Relaxed structures: TaMn2Si

Films of TaMn2Si with (110) faces were cut to different thicknesses. Each has the bulk's composition, and bare surfaces. Indices refer to the conventional cell of the ordered crystal (Fm-3m). The in-plane lattice was held at the bulk's, and all atoms relaxed.

The (110) surface of TaMn2Si (Fm-3m), 4.1 Å film, spin-polarized, relaxed in PBEsol:
8
Lattice="4.1071 0 0 0 5.8083 0 0 0 15.0536" pbc="T T F"
Ta 2.054 2.904 6.376
Si 2.054 0 6.491
Mn 0 1.317 6.627
Mn 0 4.491 6.627
Mn 2.054 1.587 8.427
Mn 2.054 4.221 8.427
Si 0 2.904 8.563
Ta 0 0 8.677

The (110) surface of TaMn2Si (Fm-3m), 6.2 Å film, spin-polarized, relaxed in PBEsol:
12
Lattice="4.1071 0 0 0 5.8083 0 0 0 17.1071" pbc="T T F"
Ta 2.054 2.904 6.447
Si 2.054 0 6.491
Mn 0 1.411 6.551
Mn 0 4.398 6.551
Ta 0 0 8.554
Mn 2.054 1.507 8.554
Si 0 2.904 8.554
Mn 2.054 4.301 8.554
Si 2.054 0 10.616
Mn 0 1.411 10.556
Mn 0 4.398 10.556
Ta 2.054 2.904 10.66

The (110) surface of TaMn2Si (Fm-3m), 8.2 Å film, spin-polarized, relaxed in PBEsol:
16
Lattice="4.1071 0 0 0 5.8083 0 0 0 19.1607" pbc="T T F"
Ta 2.054 2.904 6.419
Si 2.054 0 6.482
Mn 0 1.404 6.571
Mn 0 4.404 6.571
Mn 2.054 1.489 8.504
Mn 2.054 4.32 8.504
Ta 0 0 8.601
Si 0 2.904 8.551
Si 2.054 0 10.61
Ta 2.054 2.904 10.559
Mn 0 1.416 10.657
Mn 0 4.393 10.657
Mn 2.054 1.5 12.589
Mn 2.054 4.308 12.589
Ta 0 0 12.742
Si 0 2.904 12.679
